Relaxed structures: PdCu3

Superlattices of PdCu3 and LiCu3 were built with (001) interfaces. Each has n planes of Pd and then n of Li, and n was varied. Each stands free: its atoms and lattice relaxed, so the two kinds of layer share one in-plane lattice. The two pure crystals are given unstrained, in the same structure.

PdCu3 (I4/mmm), relaxed in r2SCAN:
{"group": "I4/mmm", "cell": {"a": 3.71, "c": 7.203}, "sites": [["Cu", "2b", 0, 0, 0.5], ["Cu", "4d", 0, 0.5, 0.25], ["Pd", "2a", 0, 0, 0]]}

PdCu3 (I4/mmm), relaxed in PBEsol:
{"group": "I4/mmm", "cell": {"a": 3.688, "c": 7.182}, "sites": [["Cu", "2b", 0, 0, 0.5], ["Cu", "4d", 0, 0.5, 0.25], ["Pd", "2a", 0, 0, 0]]}

PdCu3 (I4/mmm), relaxed in r2SCAN+SOC:
{"group": "I4/mmm", "cell": {"a": 3.709, "c": 7.205}, "sites": [["Cu", "2b", 0, 0, 0.5], ["Cu", "4d", 0, 0.5, 0.25], ["Pd", "2a", 0, 0, 0]]}

PdCu3 (I4/mmm), relaxed in HSE06:
{"group": "I4/mmm", "cell": {"a": 3.764, "c": 7.232}, "sites": [["Cu", "2b", 0, 0, 0.5], ["Cu", "4d", 0, 0.5, 0.25], ["Pd", "2a", 0, 0, 0]]}

LiPdCu6 (P4/mmm), 1 + 1 superlattice, relaxed in PBEsol:
{"group": "P4/mmm", "cell": {"a": 3.636, "c": 7.14}, "sites": [["Cu", "1b", 0, 0, 0.5], ["Cu", "1c", 0.5, 0.5, 0], ["Cu", "4i", 0, 0.5, 0.2431], ["Li", "1a", 0, 0, 0], ["Pd", "1d", 0.5, 0.5, 0.5]]}

LiPdCu6 (P4/mmm), 1 + 1 superlattice, relaxed in r2SCAN+SOC:
{"group": "P4/mmm", "cell": {"a": 3.652, "c": 7.178}, "sites": [["Cu", "1b", 0, 0, 0.5], ["Cu", "1c", 0.5, 0.5, 0], ["Cu", "4i", 0, 0.5, 0.243], ["Li", "1a", 0, 0, 0], ["Pd", "1d", 0.5, 0.5, 0.5]]}

LiPdCu6 (P4/mmm), 1 + 1 superlattice, relaxed in HSE06:
{"group": "P4/mmm", "cell": {"a": 3.713, "c": 7.233}, "sites": [["Cu", "1b", 0, 0, 0.5], ["Cu", "1c", 0.5, 0.5, 0], ["Cu", "4i", 0, 0.5, 0.2448], ["Li", "1a", 0, 0, 0], ["Pd", "1d", 0.5, 0.5, 0.5]]}

LiPdCu6 (P4/nmm), 2 + 2 superlattice, relaxed in PBEsol:
{"group": "P4/nmm", "origin": 2, "cell": {"a": 3.639, "c": 14.288}, "sites": [["Cu", "2a", 0.25, 0.75, 0], ["Cu", "2b", 0.25, 0.75, 0.5], ["Cu", "2c", 0.25, 0.25, 0.3722], ["Cu", "2c", 0.25, 0.25, 0.8778], ["Cu", "4f", 0.25, 0.75, 0.2437], ["Li", "2c", 0.25, 0.25, 0.121], ["Pd", "2c", 0.25, 0.25, 0.6285]]}

LiPdCu6 (P4/nmm), 2 + 2 superlattice, relaxed in r2SCAN+SOC:
{"group": "P4/nmm", "origin": 2, "cell": {"a": 3.652, "c": 14.396}, "sites": [["Cu", "2a", 0.25, 0.75, 0], ["Cu", "2b", 0.25, 0.75, 0.5], ["Cu", "2c", 0.25, 0.25, 0.3722], ["Cu", "2c", 0.25, 0.25, 0.8777], ["Cu", "4f", 0.25, 0.75, 0.2436], ["Li", "2c", 0.25, 0.25, 0.1208], ["Pd", "2c", 0.25, 0.25, 0.6286]]}

LiPdCu6 (P4/nmm), 2 + 2 superlattice, relaxed in HSE06:
{"group": "P4/nmm", "origin": 2, "cell": {"a": 3.733, "c": 14.368}, "sites": [["Cu", "2a", 0.25, 0.75, 0], ["Cu", "2b", 0.25, 0.75, 0.5], ["Cu", "2c", 0.25, 0.25, 0.3734], ["Cu", "2c", 0.25, 0.25, 0.8765], ["Cu", "4f", 0.25, 0.75, 0.2455], ["Li", "2c", 0.25, 0.25, 0.1214], ["Pd", "2c", 0.25, 0.25, 0.6278]]}

LiCu3 (I4/mmm), relaxed in r2SCAN:
{"group": "I4/mmm", "cell": {"a": 3.577, "c": 7.227}, "sites": [["Cu", "2b", 0, 0, 0.5], ["Cu", "4d", 0, 0.5, 0.25], ["Li", "2a", 0, 0, 0]]}

LiCu3 (I4/mmm), relaxed in PBEsol:
{"group": "I4/mmm", "cell": {"a": 3.563, "c": 7.187}, "sites": [["Cu", "2b", 0, 0, 0.5], ["Cu", "4d", 0, 0.5, 0.25], ["Li", "2a", 0, 0, 0]]}

LiCu3 (I4/mmm), relaxed in r2SCAN+SOC:
{"group": "I4/mmm", "cell": {"a": 3.577, "c": 7.228}, "sites": [["Cu", "2b", 0, 0, 0.5], ["Cu", "4d", 0, 0.5, 0.25], ["Li", "2a", 0, 0, 0]]}

LiCu3 (I4/mmm), relaxed in HSE06:
{"group": "I4/mmm", "cell": {"a": 3.642, "c": 7.349}, "sites": [["Cu", "2b", 0, 0, 0.5], ["Cu", "4d", 0, 0.5, 0.25], ["Li", "2a", 0, 0, 0]]}
